Computed properties of YZnBC (P4/nmm)

This crystal was modelled from YCuBC (P4/nmm) by replacing Cu by Zn.

We optimised the atoms and lattice with plane-wave r2SCAN, keeping the symmetry. For comparison we relaxed it with the hybrid HSE06 and PBEsol.

Computing times, on virtual CPUs of a shared Intel Xeon server
Method | k-points | One run
r2SCAN | 11×11×5 | 44 s on 1 CPU
PBEsol | 11×11×5 | 37 s on 1 CPU
r2SCAN+SOC | 11×11×5 | 1.8 min on 1 CPU
HSE06 | 9×9×4 | 58 s on 4 CPUs
One run is the wall time to compute the 8-atom cell from scratch, at fixed geometry with those k-points, plus any analysis of its bands, orbitals and charges, which differs between methods.

The formation energy's elemental references include diamond-cubic C. The resistivity is only the part that phonons cause in a perfect, ordered crystal, by the Boltzmann equation with harmonic phonons and no thermal expansion. In tests, half of 74 compounds measured 1.1 to 2 times r2SCAN's value, or 1.2 to 2.1 times PBEsol's, in part from their defects. A quarter measured more, carbides often several times as much, and a few about a third less than was computed. The mean over directions is the inverse of the mean conductivity, and is near a polycrystal's value. HSE06 tends to make a metal's bands too wide and its moments too large, so a GGA is often nearer to measurement. The density of states is a broadened average over interpolated bands, and can be 20% or more from the value at the Fermi level itself.

The crystal is tetragonal (P4/nmm). Its primitive cell in extended XYZ format, in Å:
8
Lattice="3.6167 0 0 0 3.6167 0 0 0 8.0943" pbc="T T T"
B 1.808 0 6.643
B 0 1.808 1.451
C 1.808 0 5.176
C 0 1.808 2.918
Zn 0 0 0
Zn 1.808 1.808 0
Y 1.808 0 2.788
Y 0 1.808 5.306

Property | r2SCAN | HSE06 | PBEsol
Formation energy (eV/atom) | −0.424 | −0.328 | −0.329
Volume per atom (Å³) | 13.23 | 13.30 | 12.85
Resistivity from phonons at 300 K (mean over directions), in μΩ cm | 23.4 | n/a | 22.7
Bulk modulus (GPa) | n/a | 121 | 129
Density of states at E_F (states/eV per atom) | 0.30 | 0.26 | 0.32
Shear modulus (GPa) | n/a | 77 | 81
Debye temperature from elasticity (K) | n/a | 520 | 531

It has no band gap in r2SCAN. It has none in HSE06 either.

At 0 K, r2SCAN finds no imaginary vibration in a supercell of 256 atoms.